Relaxed structures: MgPbO2

Biaxial strain was applied to a sheet of MgPbO2 in its plane. Positive strain is tensile. Only the atoms relaxed in the strained cells.

A sheet of MgPbO2, relaxed in PBEsol (VASP):
4
Lattice="3.9516 0 0 0 3.9516 0 0 0 14.5532" pbc="T T F"
Pb 0 0 6.521
O 1.976 0 7.72
O 0 1.976 7.72
Mg 1.976 1.976 8.067

A sheet of MgPbO2, -3% biaxial strain in its plane, relaxed in PBEsol (VASP):
4
Lattice="3.8331 0 0 0 3.8331 0 0 0 14.5532" pbc="T T F"
Pb 0 0 6.471
O 1.917 0 7.718
O 0 1.917 7.718
Mg 1.917 1.917 8.12

A sheet of MgPbO2, -1.5% biaxial strain in its plane, relaxed in PBEsol (VASP):
4
Lattice="3.8924 0 0 0 3.8924 0 0 0 14.5532" pbc="T T F"
Pb 0 0 6.496
O 1.946 0 7.72
O 0 1.946 7.72
Mg 1.946 1.946 8.092

A sheet of MgPbO2, +1.5% biaxial strain in its plane, relaxed in PBEsol (VASP):
4
Lattice="4.0109 0 0 0 4.0109 0 0 0 14.5532" pbc="T T F"
Pb 0 0 6.547
O 2.005 0 7.719
O 0 2.005 7.719
Mg 2.005 2.005 8.042

A sheet of MgPbO2, +3% biaxial strain in its plane, relaxed in PBEsol (VASP):
4
Lattice="4.0702 0 0 0 4.0702 0 0 0 14.5532" pbc="T T F"
Pb 0 0 6.574
O 2.035 0 7.717
O 0 2.035 7.717
Mg 2.035 2.035 8.02
